Relaxed structures: Sr5Ca3Si4

In Sr5Ca3Si4, one Si atom in 8 (site 4 of 4) was replaced by Ge or Sn. All runs used one cell of 24 atoms, in which the atoms and the lattice relaxed.

Sr5Ca3Si4 (Pm), relaxed in HSE06:
{"group": "Pm", "cell": {"a": 8.118, "b": 4.981, "c": 9.241, "beta": 90.69}, "sites": [["Ca", "1a", 0.622, 0, 0.7513], ["Ca", "1b", 0.331, 0.5, 0.8953], ["Ca", "1b", 0.8266, 0.5, 0.247], ["Si", "1a", 0.2447, 0, 0.7269], ["Si", "1a", 0.7346, 0, 0.4293], ["Si", "1b", 0.2108, 0.5, 0.2091], ["Si", "1b", 0.7103, 0.5, 0.9274], ["Sr", "1a", 0.0022, 0, 0.0014], ["Sr", "1a", 0.1294, 0, 0.401], ["Sr", "1a", 0.4961, 0, 0.1393], ["Sr", "1b", 0.4621, 0.5, 0.5], ["Sr", "1b", 0.9516, 0.5, 0.6515]]}

Sr5Ca3Si4 (Pm), relaxed in r2SCAN+D3(BJ):
{"group": "Pm", "cell": {"a": 8.042, "b": 4.955, "c": 9.159, "beta": 90.67}, "sites": [["Ca", "1a", 0.6232, 0, 0.7499], ["Ca", "1b", 0.3303, 0.5, 0.8966], ["Ca", "1b", 0.8257, 0.5, 0.2461], ["Si", "1a", 0.2454, 0, 0.7283], ["Si", "1a", 0.7345, 0, 0.4284], ["Si", "1b", 0.2107, 0.5, 0.2097], ["Si", "1b", 0.7102, 0.5, 0.9266], ["Sr", "1a", 0.001, 0, 0.0029], ["Sr", "1a", 0.1303, 0, 0.4021], ["Sr", "1a", 0.4959, 0, 0.1376], ["Sr", "1b", 0.4618, 0.5, 0.5015], ["Sr", "1b", 0.9524, 0.5, 0.65]]}

Sr5Ca3Si4 (Pm), relaxed in HSE12+SOC:
{"group": "Pm", "cell": {"a": 8.111, "b": 4.977, "c": 9.235, "beta": 90.69}, "sites": [["Ca", "1a", 0.622, 0, 0.7513], ["Ca", "1b", 0.331, 0.5, 0.8954], ["Ca", "1b", 0.8267, 0.5, 0.247], ["Si", "1a", 0.2445, 0, 0.7269], ["Si", "1a", 0.7346, 0, 0.4293], ["Si", "1b", 0.2109, 0.5, 0.2093], ["Si", "1b", 0.7105, 0.5, 0.9273], ["Sr", "1a", 0.0021, 0, 0.0015], ["Sr", "1a", 0.1294, 0, 0.401], ["Sr", "1a", 0.4959, 0, 0.1393], ["Sr", "1b", 0.4622, 0.5, 0.5001], ["Sr", "1b", 0.9518, 0.5, 0.6513]]}

Ge substituting for Si (site 4 of 4) in Sr5Ca3Si4 (Pm), 1 in 8, relaxed in HSE06:
24
Lattice="-8.1237 4.9843 0.0157 8.1237 4.9843 -0.0157 0.0927 -4.9843 -9.2465" pbc="T T T"
Ge 2.434 -2.492 -8.581
Si 2.441 2.492 -8.581
Ca -2.601 -2.492 -8.272
Ca -2.603 2.492 -8.273
Ca -4.981 -0.007 -6.934
Ca 3.142 0.007 -6.95
Si -1.92 0.001 -6.716
Si -1.92 4.983 -6.716
Sr 0.451 -2.492 -6.018
Sr 0.454 2.492 -6.026
Sr -3.709 2.492 -4.62
Sr 4.417 2.492 -4.625
Si 2.195 0.001 -3.974
Si 2.195 4.984 -3.974
Sr -1.013 0.001 -3.705
Sr -1.013 4.983 -3.705
Ca 1.428 2.492 -2.292
Ca 1.432 7.476 -2.288
Si -1.695 2.492 -1.932
Si -1.691 7.476 -1.931
Sr -4.016 4.978 -1.284
Sr 4.108 4.991 -1.299
Sr -0.021 4.99 -0.014
Sr 8.103 4.979 -0.03

Ge substituting for Si (site 4 of 4) in Sr5Ca3Si4 (Pm), 1 in 8, relaxed in PBEsol:
24
Lattice="-7.9863 4.9329 0.0174 7.9863 4.9329 -0.0174 0.0932 -4.9329 -9.1339" pbc="T T T"
Ge 2.391 -2.466 -8.475
Si 2.4 2.466 -8.479
Ca -2.546 -2.466 -8.173
Ca -2.551 2.466 -8.175
Ca 3.078 0.005 -6.86
Ca -4.909 -0.005 -6.843
Si -1.887 0.001 -6.638
Si -1.887 4.932 -6.638
Sr 0.446 -2.466 -5.933
Sr 0.449 2.466 -5.94
Sr -3.642 2.466 -4.574
Sr 4.346 2.466 -4.584
Si 2.163 0.001 -3.926
Si 2.163 4.932 -3.926
Sr -1.005 0.001 -3.667
Sr -1.005 4.932 -3.667
Ca 1.415 2.466 -2.258
Ca 1.417 7.399 -2.259
Si -1.668 2.466 -1.904
Si -1.666 7.399 -1.903
Sr -3.949 4.925 -1.254
Sr 4.038 4.941 -1.271
Sr -0.016 4.939 -0.027
Sr 7.971 4.927 -0.044

Ge substituting for Si (site 4 of 4) in Sr5Ca3Si4 (Pm), 1 in 8, relaxed in r2SCAN:
24
Lattice="-8.1139 4.9848 0.0177 8.1139 4.9848 -0.0177 0.0948 -4.9848 -9.2191" pbc="T T T"
Ge 2.439 -2.492 -8.547
Si 2.444 2.492 -8.549
Ca -2.599 -2.492 -8.254
Ca -2.602 2.492 -8.256
Ca -4.976 -0.003 -6.906
Ca 3.138 0.003 -6.924
Si -1.923 0.001 -6.709
Si -1.923 4.984 -6.709
Sr 0.453 -2.492 -6.001
Sr 0.455 2.492 -6.004
Sr -3.702 2.492 -4.607
Sr 4.411 2.492 -4.619
Si 2.193 0.001 -3.955
Si 2.193 4.984 -3.955
Sr -1.011 0.001 -3.704
Sr -1.011 4.984 -3.704
Ca 1.429 2.492 -2.271
Ca 1.43 7.477 -2.274
Si -1.688 2.492 -1.928
Si -1.685 7.477 -1.928
Sr -4.01 4.979 -1.271
Sr 4.104 4.991 -1.289
Sr -0.018 4.989 -0.019
Sr 8.096 4.98 -0.037

Ge substituting for Si (site 4 of 4) in Sr5Ca3Si4 (Pm), 1 in 8, relaxed in r2SCAN+D3(BJ):
24
Lattice="-8.0452 4.9571 0.0159 8.0452 4.9571 -0.0159 0.0922 -4.9571 -9.1603" pbc="T T T"
Ge 2.412 -2.479 -8.489
Si 2.419 2.479 -8.493
Ca -2.571 -2.479 -8.206
Ca -2.576 2.479 -8.209
Ca -4.943 -0.003 -6.859
Ca 3.102 0.003 -6.875
Si -1.907 0.001 -6.668
Si -1.907 4.956 -6.668
Sr 0.443 -2.479 -5.952
Sr 0.444 2.479 -5.956
Sr -3.671 2.479 -4.588
Sr 4.374 2.479 -4.599
Si 2.175 0 -3.928
Si 2.175 4.957 -3.928
Sr -1.011 0.001 -3.682
Sr -1.011 4.956 -3.682
Ca 1.426 2.479 -2.254
Ca 1.424 7.436 -2.258
Si -1.675 2.479 -1.918
Si -1.677 7.436 -1.919
Sr -3.974 4.95 -1.256
Sr 4.071 4.964 -1.272
Sr -0.01 -0.004 -0.027
Sr -0.01 4.961 -0.027

Ge substituting for Si (site 4 of 4) in Sr5Ca3Si4 (Pm), 1 in 8, relaxed in HSE12+SOC:
24
Lattice="-8.1173 4.98 0.0156 8.1173 4.98 -0.0156 0.0925 -4.98 -9.2402" pbc="T T T"
Ge 2.43 -2.49 -8.574
Si 2.438 2.49 -8.574
Ca -2.599 -2.49 -8.267
Ca -2.601 2.49 -8.269
Ca -4.977 -0.007 -6.929
Ca 3.14 0.007 -6.945
Si -1.917 0.001 -6.712
Si -1.917 4.979 -6.712
Sr 0.449 -2.49 -6.012
Sr 0.451 2.49 -6.02
Sr -3.707 2.49 -4.618
Sr 4.412 2.49 -4.624
Si 2.193 0 -3.97
Si 2.193 4.979 -3.97
Sr -1.013 0.001 -3.703
Sr -1.013 4.979 -3.703
Ca 1.427 2.49 -2.289
Ca 1.43 7.47 -2.286
Si -1.695 2.49 -1.933
Si -1.691 7.47 -1.932
Sr -4.01 4.974 -1.283
Sr 4.107 4.986 -1.298
Sr -0.019 4.985 -0.014
Sr 8.099 4.975 -0.03

Sn substituting for Si (site 4 of 4) in Sr5Ca3Si4 (Pm), 1 in 8, relaxed in HSE06:
24
Lattice="-8.1674 5.0121 -0.0064 8.1674 5.0121 0.0064 0.0676 -5.0121 -9.3044" pbc="T T T"
Sn 2.411 -2.506 -8.653
Si 2.438 2.506 -8.642
Ca -2.606 -2.506 -8.333
Ca -2.575 2.506 -8.328
Ca -5.003 -0.076 -6.95
Ca 3.164 0.076 -6.943
Si -1.939 -0.001 -6.754
Si -1.939 5.013 -6.754
Sr 0.429 2.506 -6.08
Sr 0.402 -2.506 -5.99
Sr -3.758 2.506 -4.69
Sr 4.447 2.506 -4.588
Si 2.188 0 -3.991
Si 2.188 5.012 -3.991
Sr -1.038 0.011 -3.726
Sr -1.038 5.001 -3.726
Ca 1.378 2.506 -2.393
Ca 1.436 7.518 -2.305
Si -1.738 2.506 -1.969
Si -1.685 7.518 -1.957
Sr -4.051 4.988 -1.307
Sr 4.116 5.036 -1.301
Sr -0.025 5.037 -0.022
Sr 8.142 4.987 -0.016

Sn substituting for Si (site 4 of 4) in Sr5Ca3Si4 (Pm), 1 in 8, relaxed in PBEsol:
24
Lattice="-8.0239 4.9622 -0.0049 8.0239 4.9622 0.0049 0.068 -4.9622 -9.1907" pbc="T T T"
Sn 2.366 -2.481 -8.543
Si 2.395 2.481 -8.538
Ca -2.547 -2.481 -8.233
Ca -2.516 2.481 -8.23
Ca -4.928 -0.077 -6.857
Ca 3.096 0.077 -6.852
Si -1.904 0 -6.676
Si -1.904 4.962 -6.676
Sr 0.423 2.481 -5.992
Sr 0.395 -2.481 -5.899
Sr -3.688 2.481 -4.647
Sr 4.373 2.481 -4.546
Si 2.153 -0.002 -3.941
Si 2.153 4.964 -3.941
Sr -1.03 0.012 -3.688
Sr -1.03 4.95 -3.688
Ca 1.361 2.481 -2.36
Ca 1.425 7.443 -2.274
Si -1.711 2.481 -1.941
Si -1.659 7.443 -1.931
Sr -3.979 4.938 -1.276
Sr 4.045 4.986 -1.272
Sr 8.003 4.933 -0.033
Sr -0.021 4.991 -0.038

Sn substituting for Si (site 4 of 4) in Sr5Ca3Si4 (Pm), 1 in 8, relaxed in r2SCAN:
24
Lattice="-8.159 5.014 -0.0046 8.159 5.014 0.0046 0.0695 -5.014 -9.2786" pbc="T T T"
Sn 2.416 -2.507 -8.62
Si 2.442 2.507 -8.61
Ca -2.605 -2.507 -8.316
Ca -2.569 2.507 -8.313
Ca -4.997 -0.075 -6.922
Ca 3.162 0.075 -6.917
Si -1.942 -0.001 -6.748
Si -1.942 5.015 -6.748
Sr 0.431 2.507 -6.06
Sr 0.401 -2.507 -5.97
Sr -3.754 2.507 -4.68
Sr 4.442 2.507 -4.58
Si 2.185 0 -3.973
Si 2.185 5.014 -3.973
Sr -1.037 0.012 -3.726
Sr -1.037 5.002 -3.726
Ca 1.377 2.507 -2.377
Ca 1.436 7.521 -2.29
Si -1.732 2.507 -1.966
Si -1.678 7.521 -1.956
Sr -4.046 4.99 -1.295
Sr 4.113 5.038 -1.29
Sr -0.023 5.037 -0.028
Sr 8.136 4.991 -0.023

Sn substituting for Si (site 4 of 4) in Sr5Ca3Si4 (Pm), 1 in 8, relaxed in r2SCAN+D3(BJ):
24
Lattice="-8.0892 4.9863 -0.0059 8.0892 4.9863 0.0059 0.0674 -4.9863 -9.2188" pbc="T T T"
Sn 2.391 -2.493 -8.56
Si 2.415 2.493 -8.554
Ca -2.577 -2.493 -8.267
Ca -2.541 2.493 -8.264
Ca -4.964 -0.076 -6.874
Ca 3.125 0.076 -6.868
Si -1.925 -0.001 -6.706
Si -1.925 4.987 -6.706
Sr 0.42 2.493 -6.009
Sr 0.392 -2.493 -5.919
Sr -3.721 2.493 -4.662
Sr 4.404 2.493 -4.56
Si 2.167 0 -3.945
Si 2.167 4.987 -3.945
Sr -1.036 0.011 -3.704
Sr -1.036 4.975 -3.704
Ca 1.37 2.493 -2.359
Ca 1.432 7.48 -2.273
Si -1.721 2.493 -1.956
Si -1.668 7.48 -1.946
Sr -4.009 4.964 -1.28
Sr 4.08 5.009 -1.274
Sr -0.016 5.011 -0.036
Sr 8.073 4.962 -0.031

Sn substituting for Si (site 4 of 4) in Sr5Ca3Si4 (Pm), 1 in 8, relaxed in HSE12+SOC:
24
Lattice="-8.1611 5.0074 -0.0068 8.1611 5.0074 0.0068 0.067 -5.0074 -9.2985" pbc="T T T"
Sn 2.408 -2.504 -8.647
Si 2.434 2.504 -8.635
Ca -2.605 -2.504 -8.329
Ca -2.574 2.504 -8.323
Ca -4.999 -0.075 -6.946
Ca 3.162 0.075 -6.939
Si -1.936 -0.001 -6.749
Si -1.936 5.009 -6.749
Sr 0.427 2.504 -6.073
Sr 0.4 -2.504 -5.985
Sr -3.756 2.504 -4.688
Sr 4.442 2.504 -4.587
Si 2.186 0 -3.988
Si 2.186 5.007 -3.988
Sr -1.038 0.011 -3.724
Sr -1.038 4.996 -3.724
Ca 1.377 2.504 -2.39
Ca 1.435 7.511 -2.303
Si -1.737 2.504 -1.97
Si -1.685 7.511 -1.958
Sr -4.046 4.984 -1.307
Sr 4.115 5.031 -1.3
Sr -0.024 5.033 -0.022
Sr 8.138 4.982 -0.015
